HfZr2TiSi4 (Pm)

The starting structure is that of TiSi (Pnma), with 1/2 of the Ti replaced by Zr and 1/4 of the Ti replaced by Hf in one ordered arrangement.

PBEsol: plane-wave DFT (GPAW), gave the structure
MACE-MPA-0: machine-learned potential, relaxed for itself

Computing times, on virtual CPUs of a shared server
Method | k-points | One run
PBEsol (GPAW) | 7×10×6 | 2.3 min on 8 CPUs
revTPSS (VASP) | 7×10×6 | not given
MACE-MPA-0 | n/a | under 1 s on 1 CPU
One run is the wall time to compute the 8-atom cell from scratch, at fixed geometry with those k-points, plus any analysis of its bands, orbitals and charges, which differs between methods.

The density of states is a broadened average over interpolated bands, and can be 20% or more from the value at the Fermi level itself. The k-mesh alone can make changes of about 3% in the density of states, so its trend here is hardly resolved.

The crystal is monoclinic (Pm). Its primitive cell in JSON:
{"lattice_angstrom": [[0.0, 0.0456, 5.1948], [3.735, 0.0, 0.0], [0.0, 6.8105, 0.0001]], "species": ["Si", "Si", "Si", "Si", "Ti", "Zr", "Zr", "Hf"], "fractional": [[0.8593, 0.5, 0.5545], [0.135, 0.0, 0.4619], [0.3596, 0.0, 0.9531], [0.6469, 0.5, 0.0321], [0.875, 0.0, 0.8233], [0.6259, 0.0, 0.3241], [0.1267, 0.5, 0.1751], [0.3716, 0.5, 0.676]]}

Property | Method and value
Formation energy (eV/atom) | PBEsol gives −0.933, MACE-MPA-0 gives −0.858
Volume per atom (Å³) | PBEsol gives 16.52, MACE-MPA-0 gives 16.78
Bulk modulus (GPa) | MACE-MPA-0 gives 156
Density of states at E_F (states/eV per atom) | PBEsol gives 0.27

It has no band gap in PBEsol, and the states at the Fermi level are mainly Zr d and Ti d.

At 0 K, MACE-MPA-0 finds no imaginary vibration in a supercell of 64 atoms.